Relaxed structures: Mo2RhNiAl4

In Mo2RhNiAl4 at 12 GPa, every Ni atom was replaced by Co or Pt. Each began in the structure of Mo2RhNiAl4, and the atoms and the lattice relaxed at 12 GPa within its symmetry.

Mo2RhCoAl4 (R-3m), at 12 GPa, spin-polarized, relaxed in PBE (VASP):
{"group": "R-3m", "cell": {"a": 4.219, "c": 20.629}, "sites": [["Al", "6c", 0, 0, 0.1252], ["Al", "6c", 0, 0, 0.3756], ["Co", "3a", 0, 0, 0], ["Mo", "6c", 0, 0, 0.2531], ["Rh", "3b", 0, 0, 0.5]]}

Mo2RhPtAl4 (R-3m), at 12 GPa, spin-polarized, relaxed in PBE (VASP):
{"group": "R-3m", "cell": {"a": 4.269, "c": 20.889}, "sites": [["Al", "6c", 0, 0, 0.1272], ["Al", "6c", 0, 0, 0.3774], ["Mo", "6c", 0, 0, 0.2517], ["Pt", "3a", 0, 0, 0], ["Rh", "3b", 0, 0, 0.5]]}
